Relaxed structures: Nb6Mo5Ge

In Nb6Mo5Ge, one Mo atom in 10 (site 3 of 3) was replaced by Ta or W. All runs used one cell of 24 atoms, in which the atoms and the lattice relaxed.

Nb6Mo5Ge (C2/m), relaxed in r2SCAN+rVV10+SOC:
{"group": "C2/m", "cell": {"a": 7.879, "b": 13.602, "c": 4.529, "beta": 125.02}, "sites": [["Ge", "2b", 0, 0.5, 0], ["Mo", "2c", 0, 0, 0.5], ["Mo", "4g", 0, 0.1686, 0], ["Mo", "4h", 0, 0.3392, 0.5], ["Nb", "4i", 0.2413, 0, 0.2412], ["Nb", "8j", 0.2475, 0.1684, 0.7476]]}

Nb6Mo5Ge (C2/m), relaxed in HSE06:
{"group": "C2/m", "cell": {"a": 7.858, "b": 13.595, "c": 4.517, "beta": 125.0}, "sites": [["Ge", "2b", 0, 0.5, 0], ["Mo", "2c", 0, 0, 0.5], ["Mo", "4g", 0, 0.1686, 0], ["Mo", "4h", 0, 0.3397, 0.5], ["Nb", "4i", 0.2407, 0, 0.2409], ["Nb", "8j", 0.2474, 0.1687, 0.7475]]}

Nb6Mo5Ge (C2/m), relaxed in HISS:
{"group": "C2/m", "cell": {"a": 7.844, "b": 13.605, "c": 4.506, "beta": 125.0}, "sites": [["Ge", "2b", 0, 0.5, 0], ["Mo", "2c", 0, 0, 0.5], ["Mo", "4g", 0, 0.1685, 0], ["Mo", "4h", 0, 0.3401, 0.5], ["Nb", "4i", 0.2411, 0, 0.2415], ["Nb", "8j", 0.2475, 0.1686, 0.7476]]}

Ta substituting for Mo (site 3 of 3) in Nb6Mo5Ge (C2/m), 1 in 10, relaxed in r2SCAN:
24
Lattice="2.2726 3.2446 -6.8335 -2.2726 -3.2446 -6.8335 -4.5374 6.4838 0" pbc="T T T"
Nb -2.263 1.598 -11.376
Nb -2.263 4.872 -11.382
Mo -4.534 6.485 -11.363
Nb -0.025 1.654 -9.132
Mo -2.267 3.244 -9.145
Nb -4.562 4.827 -9.133
Mo -2.271 -0.001 -9.032
Ta -2.267 6.485 -9.003
Ge -4.511 6.482 -6.856
Ge -0.022 6.488 -6.856
Nb -2.274 -1.667 -6.836
Nb -2.268 1.664 -6.836
Mo -4.539 3.241 -6.83
Mo 0.002 3.243 -6.825
Nb -2.265 4.781 -6.798
Nb -2.268 8.19 -6.798
Mo -2.271 -0.001 -4.64
Mo -2.267 6.485 -4.634
Nb -0.006 1.643 -4.542
Mo -2.272 3.241 -4.529
Nb -4.543 4.854 -4.549
Mo -0.001 -0.002 -2.311
Nb -2.244 1.588 -2.299
Nb -2.244 4.898 -2.3

Ta substituting for Mo (site 3 of 3) in Nb6Mo5Ge (C2/m), 1 in 10, relaxed in PBEsol:
24
Lattice="2.2547 3.2235 -6.7714 -2.2547 -3.2235 -6.7714 -4.5023 6.4421 0" pbc="T T T"
Mo 0.002 0.002 -11.26
Nb -2.247 1.587 -11.272
Nb -2.246 4.841 -11.277
Nb -0.023 1.643 -9.05
Mo -2.25 3.221 -9.061
Nb -4.526 4.796 -9.051
Mo -2.253 -0.001 -8.957
Ta -2.249 6.443 -8.926
Nb -2.257 -1.658 -6.774
Nb -2.249 1.655 -6.774
Mo -4.504 3.22 -6.768
Mo 0.002 3.222 -6.764
Ge -4.478 6.44 -6.791
Ge -0.021 6.446 -6.791
Nb -2.249 4.749 -6.738
Nb -2.25 8.138 -6.738
Mo -2.253 -0.001 -4.591
Mo -2.249 6.443 -4.585
Nb -0.005 1.634 -4.501
Mo -2.253 3.219 -4.488
Nb -4.508 4.822 -4.506
Mo -0.001 0 -2.29
Nb -2.228 1.578 -2.279
Nb -2.227 4.867 -2.279

Ta substituting for Mo (site 3 of 3) in Nb6Mo5Ge (C2/m), 1 in 10, relaxed in r2SCAN+rVV10+SOC:
24
Lattice="2.2664 3.2361 -6.817 -2.2664 -3.2361 -6.817 -4.5263 6.4675 0" pbc="T T T"
Nb -2.257 4.859 -11.355
Nb -2.258 1.595 -11.349
Mo -4.523 6.468 -11.335
Nb -0.024 1.649 -9.11
Mo -2.262 3.237 -9.122
Nb -4.551 4.816 -9.11
Mo -2.265 -0.001 -9.01
Ta -2.261 6.469 -8.982
Nb -2.268 -1.662 -6.819
Nb -2.262 1.659 -6.819
Mo -4.528 3.233 -6.814
Mo 0.002 3.235 -6.808
Nb -2.26 4.77 -6.783
Ge -4.501 6.466 -6.839
Ge -0.022 6.471 -6.839
Nb -2.263 8.167 -6.783
Mo -2.265 -0.001 -4.628
Mo -2.261 6.469 -4.623
Nb -0.005 1.639 -4.532
Mo -2.267 3.233 -4.518
Nb -4.532 4.842 -4.538
Nb -2.239 1.585 -2.293
Nb -2.239 4.885 -2.293
Mo -4.527 6.464 -2.305

Ta substituting for Mo (site 3 of 3) in Nb6Mo5Ge (C2/m), 1 in 10, relaxed in HSE06:
24
Lattice="2.2608 3.2284 -6.817 -2.2608 -3.2284 -6.817 -4.5161 6.453 0" pbc="T T T"
Nb -2.251 4.849 -11.356
Nb -2.251 1.589 -11.347
Mo -4.511 6.452 -11.335
Nb -0.028 1.649 -9.111
Mo -2.257 3.231 -9.124
Nb -4.543 4.801 -9.113
Mo -2.259 -0.001 -9.004
Ta -2.257 6.454 -8.973
Nb -2.261 -1.66 -6.821
Nb -2.258 1.658 -6.821
Mo -4.518 3.226 -6.814
Mo 0.001 3.227 -6.807
Nb -2.254 4.754 -6.776
Ge -4.491 6.452 -6.841
Ge -0.023 6.456 -6.841
Nb -2.26 8.154 -6.776
Mo -2.259 -0.001 -4.636
Mo -2.257 6.454 -4.628
Nb -0.007 1.637 -4.53
Mo -2.263 3.227 -4.518
Nb -4.524 4.83 -4.539
Nb -2.23 1.577 -2.294
Nb -2.231 4.878 -2.296
Mo -4.518 6.448 -2.307

Ta substituting for Mo (site 3 of 3) in Nb6Mo5Ge (C2/m), 1 in 10, relaxed in HISS:
24
Lattice="2.2546 3.2209 -6.8256 -2.2546 -3.2209 -6.8256 -4.5088 6.4415 0" pbc="T T T"
Nb -2.247 1.587 -11.362
Nb -2.247 4.838 -11.374
Mo -4.501 6.438 -11.35
Nb -0.031 1.647 -9.122
Mo -2.253 3.23 -9.134
Nb -4.539 4.793 -9.123
Mo -2.254 0 -9.009
Ta -2.254 6.442 -8.982
Ge -4.485 6.442 -6.851
Ge -0.024 6.441 -6.851
Nb -2.255 -1.655 -6.829
Nb -2.254 1.654 -6.829
Mo -4.509 3.221 -6.823
Mo 0 3.221 -6.814
Nb -2.251 4.746 -6.782
Nb -2.257 8.137 -6.782
Mo -2.254 0 -4.647
Mo -2.254 6.442 -4.64
Nb -0.008 1.633 -4.536
Mo -2.262 3.224 -4.524
Nb -4.516 4.824 -4.548
Nb -2.223 1.573 -2.296
Nb -2.225 4.869 -2.298
Mo -4.51 6.432 -2.308

W substituting for Mo (site 3 of 3) in Nb6Mo5Ge (C2/m), 1 in 10, relaxed in r2SCAN:
24
Lattice="2.2721 3.235 -6.825 -2.2721 -3.235 -6.825 -4.5351 6.4636 0" pbc="T T T"
Nb -2.268 1.598 -11.35
Nb -2.266 4.863 -11.352
Mo -4.534 6.463 -11.348
Nb -0.003 1.634 -9.124
Mo -2.268 3.237 -9.127
Nb -4.539 4.83 -9.123
Mo -2.27 -0.002 -9.02
W -2.265 6.465 -9.027
Nb -2.272 -1.677 -6.825
Ge -4.537 -0.003 -6.822
Ge -0.003 0 -6.822
Nb -2.268 1.673 -6.825
Mo -4.537 3.23 -6.825
Mo 0.002 3.233 -6.823
Nb -2.266 4.794 -6.825
Nb -2.265 8.136 -6.825
Mo -2.27 -0.002 -4.631
Mo -2.265 6.465 -4.63
Nb 0.001 1.634 -4.525
Mo -2.269 3.232 -4.523
Nb -4.536 4.832 -4.527
Nb -2.265 1.598 -2.299
Nb -2.263 4.865 -2.298
Mo -4.535 6.459 -2.302

W substituting for Mo (site 3 of 3) in Nb6Mo5Ge (C2/m), 1 in 10, relaxed in PBEsol:
24
Lattice="2.2543 3.2127 -6.7633 -2.2543 -3.2127 -6.7633 -4.5034 6.4216 0" pbc="T T T"
Nb -2.251 4.832 -11.25
Nb -2.252 1.586 -11.248
Mo -4.502 6.421 -11.246
Nb -0.003 1.624 -9.041
Mo -2.252 3.215 -9.044
Nb -4.508 4.798 -9.041
W -2.25 6.423 -8.951
Mo -2.253 -0.001 -8.946
Nb -2.256 -1.665 -6.764
Ge -4.503 -0.002 -6.761
Ge -0.003 0 -6.761
Nb -2.25 1.663 -6.764
Mo -4.505 3.21 -6.763
Mo 0.001 3.212 -6.761
Nb -2.252 4.761 -6.762
Nb -2.249 8.084 -6.762
Mo -2.253 -0.001 -4.582
Mo -2.25 6.423 -4.581
Nb 0 1.625 -4.485
Mo -2.253 3.211 -4.482
Nb -4.504 4.8 -4.487
Nb -2.248 1.587 -2.278
Nb -2.247 4.835 -2.277
Mo -4.503 6.418 -2.281

W substituting for Mo (site 3 of 3) in Nb6Mo5Ge (C2/m), 1 in 10, relaxed in r2SCAN+rVV10+SOC:
24
Lattice="2.2664 3.2266 -6.8077 -2.2664 -3.2266 -6.8077 -4.5251 6.4477 0" pbc="T T T"
Nb -2.263 1.594 -11.323
Nb -2.262 4.851 -11.325
Mo -4.523 6.447 -11.319
Nb -0.003 1.629 -9.099
Mo -2.263 3.23 -9.104
Nb -4.53 4.819 -9.099
Mo -2.264 -0.001 -8.998
W -2.261 6.449 -9.005
Nb -2.267 -1.671 -6.808
Ge -4.526 -0.003 -6.805
Ge -0.003 0 -6.805
Nb -2.262 1.668 -6.808
Mo -4.527 3.223 -6.808
Mo 0.002 3.225 -6.806
Nb -2.261 4.784 -6.807
Nb -2.26 8.114 -6.807
Mo -2.264 -0.001 -4.619
Mo -2.261 6.449 -4.618
Nb 0 1.63 -4.515
Mo -2.265 3.224 -4.511
Nb -4.526 4.821 -4.517
Nb -2.259 1.594 -2.292
Nb -2.258 4.853 -2.291
Mo -4.525 6.442 -2.296

W substituting for Mo (site 3 of 3) in Nb6Mo5Ge (C2/m), 1 in 10, relaxed in HSE06:
24
Lattice="2.26 3.2198 -6.8061 -2.26 -3.2198 -6.8061 -4.5121 6.4341 0" pbc="T T T"
Nb -2.256 1.59 -11.317
Nb -2.255 4.841 -11.32
Mo -4.51 6.433 -11.316
Nb -0.004 1.628 -9.101
Mo -2.256 3.222 -9.103
Nb -4.518 4.807 -9.1
Mo -2.258 -0.001 -8.989
W -2.254 6.435 -8.994
Nb -2.259 -1.67 -6.807
Ge -4.514 -0.003 -6.804
Ge -0.002 0 -6.804
Nb -2.257 1.667 -6.807
Mo -4.514 3.216 -6.806
Mo 0.002 3.218 -6.804
Nb -2.254 4.768 -6.804
Nb -2.254 8.103 -6.804
Mo -2.258 -0.001 -4.625
Mo -2.254 6.435 -4.624
Nb 0 1.628 -4.511
Mo -2.258 3.218 -4.509
Nb -4.513 4.81 -4.514
Nb -2.252 1.589 -2.295
Nb -2.251 4.845 -2.294
Mo -4.512 6.429 -2.297

W substituting for Mo (site 3 of 3) in Nb6Mo5Ge (C2/m), 1 in 10, relaxed in HISS:
24
Lattice="2.254 3.2133 -6.8119 -2.254 -3.2133 -6.8119 -4.5031 6.4231 0" pbc="T T T"
Nb -2.25 1.587 -11.328
Nb -2.251 4.831 -11.332
Mo -4.499 6.422 -11.327
Nb -0.006 1.625 -9.107
Mo -2.252 3.218 -9.109
Nb -4.508 4.799 -9.106
Mo -2.253 -0.001 -8.991
W -2.25 6.424 -8.997
Nb -2.253 -1.664 -6.812
Ge -4.504 -0.002 -6.81
Ge -0.001 0 -6.81
Nb -2.253 1.662 -6.812
Mo -4.504 3.211 -6.812
Mo 0.001 3.212 -6.81
Nb -2.249 4.763 -6.809
Nb -2.252 8.085 -6.809
Mo -2.253 -0.001 -4.635
Mo -2.25 6.424 -4.634
Nb -0.001 1.625 -4.516
Mo -2.255 3.213 -4.515
Nb -4.503 4.803 -4.52
Nb -2.246 1.586 -2.295
Nb -2.246 4.836 -2.294
Mo -4.503 6.417 -2.297
